Crystal record: Sc3B2N5 (C2/m)

Sc3B2N5 was built from Sc3Al2N5 (C2/m; itself made from ScN by substitution) by replacing Al by B.

Method
PBE: plane-wave DFT (VASP), gave the structure
PET-OMAD-S: machine-learned potential, relaxed for itself

Computing times, on virtual CPUs of a shared server
Method | k-points | One run
PBE (VASP) | 11×11×5 | 4.2 min on 4 CPUs
PET-OMAD-S | n/a | under 1 s on 1 CPU
One run is the wall time to compute the 10-atom cell from scratch, at fixed geometry with those k-points, plus any analysis of its bands, orbitals and charges, which differs between methods.

A machine-learned potential finds that this structure, once disturbed, distorts and gains at least 532 meV per atom. The density of states is a broadened average over interpolated bands, and can be 20% or more from the value at the Fermi level itself.

Properties
Formation energy (eV/atom): PBE gives −0.690, PET-OMAD-S gives −0.863
Volume per atom (Å³): PBE gives 10.35, PET-OMAD-S gives 9.86
Bulk modulus (GPa): PET-OMAD-S gives 146
Density of states at E_F (states/eV per atom): PBE gives 0.12

It has no band gap in PBE, and the states at the Fermi level are mainly Sc d and N p.

Stability
At 0 K, PET-OMAD-S finds it unstable, with imaginary vibration at the zone centre (down to 483i cm⁻¹).

Structure
The crystal is monoclinic (C2/m). Its primitive cell in fractional coordinates:
a, b, c = 5.511, 5.511, 7.696 Å; α, β, γ = 117.9°, 117.9°, 30.42°
N 0.6134 0.6134 0.4311
N 0.8064 0.8064 0.1431
N 0 0 0
N 0.1936 0.1936 0.8569
N 0.3866 0.3866 0.5689
B 0.3332 0.3332 0.0591
B 0.6668 0.6668 0.9409
Sc 0.8295 0.8295 0.7134
Sc 0 0 0.5
Sc 0.1705 0.1705 0.2866